Relaxed structures from a DFT study of Sn on Al's site in AlP (F-43m)

They can include metastable forms, forms that only their symmetry keeps from distorting, and reference structures, such as a clean host or a free molecule. Many lattices were held, and may come from another functional.

A supercell with the defect (31 Al, 32 P and 1 Sn atoms, charge +1), relaxed in r2SCAN:
64
Lattice="0 10.945 0 -10.945 0 0 0 0 10.945" pbc="T T T"
Al -5.472 0.001 0
Sn 0 0.001 -0.001
Al -2.77 2.771 0.021
Al -5.472 5.473 0
Al 0 5.473 -0.001
Al -8.174 8.175 0.022
P -9.502 1.442 1.444
P -4.11 1.368 1.369
P -6.833 4.112 1.375
P -1.369 4.109 1.369
P -9.577 6.835 1.369
P -4.113 6.832 1.375
P -1.443 9.502 1.443
P -6.836 9.576 1.369
Al -5.47 2.741 2.74
Al -8.204 5.475 2.74
Al -2.74 5.471 2.74
Al -5.474 8.205 2.74
Al -2.77 0.022 2.77
Al -0.021 2.771 2.77
Al -10.922 8.175 2.77
Al -8.174 10.923 2.77
P -6.833 1.374 4.113
P -1.369 1.368 4.11
P -9.571 4.112 4.113
P -4.106 4.105 4.106
P -6.84 6.839 4.106
P -1.375 6.832 4.113
P -9.577 9.576 4.11
P -4.113 9.57 4.113
Al -5.472 0 5.472
Al 0 0.001 5.472
Al -8.204 2.741 5.474
Al -2.74 2.741 5.47
Al -5.472 5.473 5.472
Al 0 5.473 5.472
Al -8.204 8.205 5.47
Al -2.74 8.205 5.474
P -9.577 1.368 6.836
P -4.113 1.374 6.833
P -6.84 4.105 6.84
P -1.375 4.112 6.833
P -9.571 6.832 6.833
P -4.106 6.839 6.84
P -6.833 9.57 6.833
P -1.369 9.576 6.836
Al -8.174 0.022 8.174
Al -5.474 2.741 8.204
Al -10.923 2.771 8.174
Al -8.204 5.471 8.204
Al -2.74 5.475 8.204
Al -5.47 8.205 8.204
Al -0.021 8.175 8.174
Al -2.771 10.923 8.173
P -1.444 1.443 9.502
P -9.503 9.502 9.503
P -6.836 1.368 9.577
P -9.577 4.109 9.577
P -4.113 4.112 9.571
P -6.833 6.832 9.571
P -1.369 6.835 9.577
P -4.11 9.576 9.577
Al -8.174 2.771 10.923
Al -2.77 8.175 10.923

A supercell with the defect (107 Al, 108 P and 1 Sn atoms, charge +1), relaxed in r2SCAN:
216
Lattice="0 16.4175 0 -16.4175 0 0 0 0 16.4175" pbc="T T T"
Al -10.933 0 0
Al -5.485 0 0
Sn -0.001 -0.001 0.001
Al -8.209 2.739 0
Al -2.775 2.775 0.023
Al -5.481 5.482 0.002
Al 0 5.485 0
Al -13.678 8.209 0
Al -8.209 8.209 0
Al -2.739 8.209 0
Al -10.936 10.936 0.002
Al 0 10.933 0
Al -13.642 13.643 0.022
Al -8.209 13.678 0
P -14.973 1.445 1.443
P -9.574 1.369 1.369
P -4.113 1.369 1.369
P -12.301 4.117 1.375
P -6.842 4.106 1.368
P -1.369 4.113 1.369
P -15.049 6.843 1.369
P -9.574 6.843 1.37
P -4.106 6.842 1.368
P -12.311 9.575 1.368
P -6.844 9.574 1.37
P -1.369 9.574 1.369
P -15.049 12.305 1.369
P -9.575 12.311 1.368
P -4.118 12.3 1.376
P -12.305 15.049 1.369
P -6.843 15.048 1.369
P -1.446 14.971 1.446
Al -8.209 0 2.739
Al -10.935 2.739 2.739
Al -5.481 2.743 2.743
Al -13.678 5.482 2.739
Al -8.208 5.475 2.738
Al -2.743 5.481 2.743
Al -10.943 8.209 2.738
Al -5.475 8.208 2.738
Al 0 8.209 2.739
Al -13.675 10.937 2.743
Al -8.209 10.942 2.738
Al -2.739 10.935 2.739
Al -10.937 13.675 2.743
Al -5.483 13.678 2.739
Al -2.776 0.023 2.776
Al -0.023 2.775 2.775
Al -16.395 13.641 2.776
Al -13.642 16.395 2.775
P -12.301 1.375 4.117
P -6.842 1.368 4.106
P -1.369 1.369 4.113
P -15.042 4.117 4.117
P -9.575 4.107 4.107
P -4.106 4.105 4.106
P -12.311 6.843 4.107
P -6.841 6.841 4.106
P -1.368 6.842 4.106
P -15.049 9.575 4.106
P -9.577 9.576 4.106
P -4.107 9.574 4.107
P -12.312 12.312 4.106
P -6.843 12.31 4.107
P -1.376 12.3 4.118
P -15.049 15.049 4.113
P -9.575 15.049 4.106
P -4.118 15.041 4.118
Al -5.482 0.002 5.482
Al 0 0 5.485
Al -13.679 2.739 5.482
Al -8.208 2.739 5.475
Al -2.743 2.743 5.481
Al -10.943 5.474 5.474
Al -5.475 5.475 5.475
Al -0.002 5.482 5.481
Al -13.679 8.209 5.475
Al -8.209 8.209 5.474
Al -2.738 8.208 5.475
Al -16.415 10.936 5.482
Al -10.943 10.943 5.475
Al -5.474 10.943 5.475
Al -13.675 13.675 5.481
Al -8.209 13.679 5.475
Al -2.739 13.678 5.483
Al -10.936 16.416 5.481
P -15.049 1.369 6.843
P -9.574 1.37 6.843
P -4.106 1.368 6.842
P -12.311 4.107 6.843
P -6.841 4.105 6.841
P -1.368 4.106 6.842
P -15.048 6.843 6.843
P -9.576 6.841 6.841
P -4.106 6.841 6.841
P -12.312 9.577 6.841
P -6.841 9.576 6.841
P -1.37 9.574 6.844
P -15.049 12.311 6.842
P -9.577 12.312 6.841
P -4.107 12.31 6.843
P -12.311 15.049 6.842
P -6.844 15.047 6.844
P -1.369 15.048 6.843
Al -13.678 0 8.209
Al -8.209 0 8.209
Al -2.739 0 8.209
Al -10.942 2.739 8.209
Al -5.475 2.739 8.208
Al 0 2.739 8.209
Al -13.679 5.475 8.209
Al -8.209 5.474 8.209
Al -2.738 5.475 8.208
Al -10.943 8.209 8.209
Al -5.474 8.209 8.209
Al 0 8.209 8.209
Al -13.679 10.943 8.208
Al -8.209 10.944 8.209
Al -2.738 10.942 8.209
Al -10.943 13.679 8.208
Al -5.475 13.679 8.209
Al 0 13.678 8.209
P -12.311 1.368 9.575
P -6.843 1.37 9.574
P -1.369 1.369 9.574
P -15.049 4.106 9.575
P -9.576 4.106 9.576
P -4.107 4.107 9.575
P -12.312 6.841 9.576
P -6.841 6.841 9.576
P -1.37 6.843 9.574
P -15.048 9.574 9.574
P -9.576 9.576 9.576
P -4.106 9.576 9.577
P -12.311 12.311 9.575
P -6.841 12.312 9.577
P -1.368 12.311 9.576
P -15.049 15.048 9.574
P -9.574 15.047 9.574
P -4.106 15.049 9.576
Al -10.936 0.002 10.936
Al 0 0 10.933
Al -13.674 2.744 10.936
Al -8.209 2.739 10.942
Al -2.739 2.739 10.935
Al -16.415 5.482 10.936
Al -10.942 5.475 10.942
Al -5.474 5.474 10.943
Al -13.679 8.209 10.942
Al -8.209 8.209 10.943
Al -2.738 8.209 10.943
Al -10.943 10.943 10.943
Al -5.475 10.943 10.943
Al -0.002 10.936 10.936
Al -13.678 13.679 10.935
Al -8.208 13.679 10.943
Al -2.743 13.675 10.937
Al -5.481 16.416 10.936
P -15.048 1.369 12.304
P -9.575 1.368 12.311
P -4.117 1.375 12.301
P -12.312 4.106 12.312
P -6.843 4.107 12.311
P -1.375 4.117 12.301
P -15.049 6.842 12.311
P -9.576 6.841 12.312
P -4.107 6.843 12.311
P -12.311 9.575 12.311
P -6.841 9.577 12.312
P -1.368 9.575 12.311
P -15.042 12.301 12.301
P -9.575 12.311 12.311
P -4.106 12.312 12.312
P -12.301 15.042 12.301
P -6.842 15.049 12.311
P -1.369 15.049 12.305
Al -13.642 0.024 13.642
Al -16.394 2.776 13.642
Al -0.023 13.643 13.642
Al -2.775 16.395 13.642
Al -8.209 0 13.678
Al -10.936 2.744 13.674
Al -5.482 2.739 13.679
Al -13.674 5.482 13.674
Al -8.209 5.475 13.679
Al -2.739 5.482 13.678
Al -10.942 8.209 13.679
Al -5.475 8.209 13.679
Al 0 8.209 13.678
Al -13.679 10.935 13.679
Al -8.208 10.943 13.679
Al -2.743 10.937 13.675
Al -10.935 13.679 13.678
Al -5.481 13.675 13.675
P -12.304 1.369 15.048
P -6.843 1.369 15.049
P -1.444 1.445 14.972
P -15.048 4.113 15.048
P -9.575 4.106 15.049
P -4.117 4.117 15.042
P -12.311 6.842 15.049
P -6.843 6.843 15.048
P -1.369 6.843 15.049
P -15.049 9.574 15.049
P -9.574 9.574 15.048
P -4.106 9.575 15.049
P -12.301 12.301 15.042
P -6.842 12.311 15.049
P -1.369 12.305 15.049
P -14.973 14.974 14.973
P -9.574 15.048 15.048
P -4.113 15.049 15.049
Al -13.642 2.776 16.394
Al -10.936 5.482 16.415
Al -5.482 10.936 16.415
Al -2.776 13.641 16.395

A supercell with the defect (31 Al, 32 P and 1 Sn atoms, charge +1), relaxed in HSE06 with r2SCAN's correction to the forces for the k-mesh:
64
Lattice="0 10.9393 0 -10.9393 0 0 0 0 10.9393" pbc="T T T"
Al -5.469 0.001 0
Al -2.769 2.769 0.022
Al -5.469 5.47 0
Al 0 5.47 0
Al -8.17 8.171 0.022
P -9.5 1.439 1.441
P -4.108 1.367 1.368
P -6.83 4.109 1.374
P -1.368 4.107 1.368
P -9.572 6.831 1.368
P -4.11 6.829 1.374
P -1.438 9.501 1.438
P -6.832 9.571 1.368
Al -5.468 2.74 2.739
Al -8.199 5.472 2.739
Al -2.739 5.469 2.739
Al -5.47 8.2 2.739
Al -2.767 0.023 2.767
Al -0.022 2.769 2.769
Al -10.917 8.172 2.768
Al -8.17 10.917 2.769
P -6.83 1.373 4.111
P -1.368 1.367 4.108
P -9.566 4.109 4.111
P -4.104 4.103 4.104
P -6.836 6.836 4.104
P -1.374 6.829 4.11
P -9.572 9.571 4.108
P -4.11 9.565 4.11
Al -5.469 0 5.469
Al 0 0.001 5.469
Al -8.2 2.74 5.471
Al -2.739 2.74 5.467
Al -5.469 5.47 5.469
Al 0 5.47 5.469
Al -8.199 8.2 5.468
Al -2.739 8.201 5.47
P -9.572 1.367 6.833
P -4.111 1.373 6.83
P -6.837 4.103 6.837
P -1.374 4.109 6.83
P -9.566 6.829 6.83
P -4.104 6.836 6.836
P -6.83 9.565 6.83
P -1.368 9.571 6.832
Al -8.171 0.022 8.171
Al -5.471 2.74 8.2
Al -10.917 2.769 8.17
Al -8.2 5.468 8.2
Al -2.739 5.472 8.199
Al -5.468 8.2 8.199
Al -0.022 8.171 8.17
Al -2.769 10.917 8.17
P -1.441 1.439 9.5
P -9.501 9.499 9.501
P -6.833 1.367 9.572
P -9.572 4.107 9.572
P -4.111 4.109 9.566
P -6.83 6.829 9.566
P -1.368 6.831 9.572
P -4.108 9.571 9.572
Sn -10.938 0.002 10.937
Al -8.17 2.769 10.917
Al -2.768 8.172 10.917

A supercell with the defect (31 Al, 32 P and 1 Sn atoms, charge +1), relaxed in PBEsol with r2SCAN's correction to the forces for the k-mesh:
64
Lattice="0 10.9427 0 -10.9427 0 0 0 0 10.9427" pbc="T T T"
Al -5.471 0.001 0
Sn -0.001 0 0
Al -2.769 2.77 0.022
Al -5.471 5.472 -0.001
Al 0 5.472 0
Al -8.173 8.174 0.022
P -9.499 1.443 1.443
P -4.11 1.367 1.368
P -6.832 4.11 1.375
P -1.368 4.109 1.368
P -9.575 6.833 1.369
P -4.112 6.831 1.376
P -1.445 9.498 1.445
P -6.834 9.574 1.369
Al -5.469 2.74 2.739
Al -8.202 5.474 2.74
Al -2.74 5.47 2.74
Al -5.473 8.203 2.74
Al -2.769 0.023 2.769
Al -0.022 2.77 2.769
Al -10.919 8.173 2.77
Al -8.173 10.92 2.769
P -6.832 1.374 4.111
P -1.368 1.367 4.11
P -9.568 4.111 4.111
P -4.105 4.104 4.105
P -6.839 6.838 4.105
P -1.376 6.831 4.112
P -9.575 9.574 4.11
P -4.112 9.567 4.112
Al -5.471 0.001 5.471
Al 0 0.001 5.471
Al -8.202 2.741 5.472
Al -2.74 2.74 5.469
Al -5.471 5.472 5.471
Al 0.001 5.472 5.471
Al -8.202 8.203 5.469
Al -2.74 8.203 5.473
P -9.575 1.368 6.833
P -4.111 1.374 6.832
P -6.838 4.104 6.838
P -1.375 4.111 6.832
P -9.568 6.831 6.832
P -4.105 6.838 6.839
P -6.832 9.568 6.832
P -1.368 9.574 6.834
Al -8.173 0.024 8.173
Al -5.472 2.741 8.202
Al -10.918 2.77 8.172
Al -8.202 5.47 8.202
Al -2.74 5.474 8.202
Al -5.469 8.203 8.202
Al -0.022 8.174 8.173
Al -2.769 10.92 8.172
P -1.443 1.443 9.499
P -9.5 9.5 9.5
P -6.833 1.368 9.575
P -9.575 4.109 9.575
P -4.111 4.111 9.569
P -6.832 6.831 9.568
P -1.368 6.833 9.575
P -4.11 9.574 9.575
Al -8.173 2.77 10.918
Al -2.769 8.173 10.919
